Computed properties of Hf4Ga2BC (R3m)

Hf4Ga2BC was built from Nb2GaC (R3m) by replacing Nb by Hf, then making a 1 + 1 superlattice of C and B (0001) planes (on the ordered crystal's own axes).

Our DFT code relaxed the cell in r2SCAN, with our DFT code's soft PAW datasets, plane waves to 500 eV, Gaussian smearing of 0.1 eV. A copy was also relaxed with the hybrid HSE06 (our DFT code), PBEsol (our DFT code) and the machine-learned potential PET-OMat-S.

Computing times, on virtual CPUs of a shared AMD EPYC server
Method | k-points | One run
r2SCAN (our DFT code) | 13×13×13 | 4.2 min on 2 CPUs
r2SCAN (VASP) | 13×13×13 | not given
PBEsol (our DFT code) | 13×13×13 | 2.1 min on 2 CPUs
MS-B86bl (VASP) | 13×13×13 | not given
r2SCAN+SOC (our DFT code) | 13×13×13 | 2.4 min on 8 CPUs
HSE06 (our DFT code) | 12×12×12 | 2.2 min on 16 CPUs
PET-OMat-S | n/a | under 1 s on 1 CPU
One run is the wall time to compute the 8-atom cell from scratch, at fixed geometry with those k-points, plus any analysis of its bands, orbitals and charges, which differs between methods.

The formation energy's elemental references include diamond-cubic C. HSE06 tends to make a metal's bands too wide and its moments too large, so a GGA is often nearer to measurement. The density of states is a broadened average over interpolated bands, and can be 20% or more from the value at the Fermi level itself.

{"space_group": "R3m (No. 160, hexagonal axes)", "abc_angstrom": [3.312, 3.312, 42.601], "angles": [90, 90, 120], "sites": [["B", "3a", 0, 0, 0.3039], ["C", "3a", 0, 0, 0.8042], ["Ga", "3a", 0, 0, 0.2191], ["Ga", "3a", 0, 0, 0.7211], ["Hf", "3a", 0, 0, 0.0006], ["Hf", "3a", 0, 0, 0.4991], ["Hf", "3a", 0, 0, 0.6061], ["Hf", "3a", 0, 0, 0.1075]]}

At 0 K, PET-OMat-S finds no imaginary vibration in a supercell of 32 atoms.

Property | r2SCAN | HSE06 | PBEsol | PET-OMat-S
Formation energy (eV/atom) | −0.640 | −0.638 | −0.597 | −0.599
Volume per atom (Å³) | 16.87 | 17.03 | 16.52 | 17.09
Bulk modulus (GPa) | n/a | n/a | n/a | 118
Density of states within 0.4 eV of E_F (states/eV per atom) | 0.51 | 0.38 | 0.60 | n/a

It has no band gap in r2SCAN, and the states at the Fermi level are mainly Hf d. It has none in HSE06 either.